K3Ta2PO9 (P-3m1)

This crystal was modelled from K3Ta2BiO9 (P-3m1) by replacing Bi by P.

r2SCAN: meta-GGA DFT (our DFT code), gave the structure
G0W0@HSE06: many-body GW (VASP), at the r2SCAN geometry
PBEsol: plane-wave DFT (our DFT code), relaxed for itself

Computing times, on virtual CPUs of a shared AMD EPYC server
Method | k-points | One run
r2SCAN (our DFT code) | 5×5×4 | 35 s on 1 CPU
PBEsol (our DFT code) | 5×5×4 | 25 s on 1 CPU
r2SCAN+D3(BJ)-ATM (our DFT code) | 5×5×4 | 14 s on 1 CPU
MVS (VASP) | 5×5×4 | not given
HSE06 (VASP) | 3×3×2 | not given
DSH+SOC (our DFT code) | 3×3×2 | 3.3 min on 2 CPUs
G0W0@HSE06 (VASP) | 3×3×2 | not given
evGW0@PBEsol (VASP) | 3×3×2 | not given
One run is the wall time to compute the 15-atom cell from scratch, at fixed geometry with those k-points, plus any analysis of its bands, orbitals and charges, which differs between methods. One run of DSH+SOC (our DFT code) leaves out the run for its permittivity.

The G0W0@HSE06 gap is rough, as its basis and k-mesh aren't fully converged. The formation energy's elemental references include orthorhombic P. A static permittivity above about 25 can be sensitive to the pseudopotential for Ta. Programs then differ by 10 to 40%, and two that agree can share an error.

The crystal is trigonal (P-3m1). Its primitive cell in POSCAR format:
K3Ta2PO9
1.0
-5.404 0 0
2.702 -4.68 0
0 0 6.632
O K Ta P
9 3 2 1
Direct
0.5 0 0
0 0.5 0
0.5 0.5 0
0.1534 0.8466 0.6504
0.8466 0.1534 0.3496
0.1534 0.3068 0.6504
0.8466 0.6932 0.3496
0.6932 0.8466 0.6504
0.3068 0.1534 0.3496
0 0 0
0.3333 0.6667 0.3305
0.6667 0.3333 0.6695
0.3333 0.6667 0.8167
0.6667 0.3333 0.1833
0 0 0.5

At 0 K, r2SCAN finds no imaginary vibration at the zone centre.

Property | r2SCAN | G0W0@HSE06 | PBEsol
Band gap (eV) | 2.89 | 4.28 | 2.44
Formation energy (eV/atom) | −2.539 | n/a | −2.413
Volume per atom (Å³) | 11.18 | n/a | 11.14
Mean static permittivity | 63.8 | n/a | 49.2
Bulk modulus (GPa) | n/a | n/a | 211
Harmonic-mean electron mass (m_e) | 0.591 | n/a | 0.560

In r2SCAN the gap is indirect; the valence edge is mainly O p; the conduction edge is mainly Ta d. The self-consistent evGW0@PBEsol in the program VASP gives a band gap of 4.24 eV.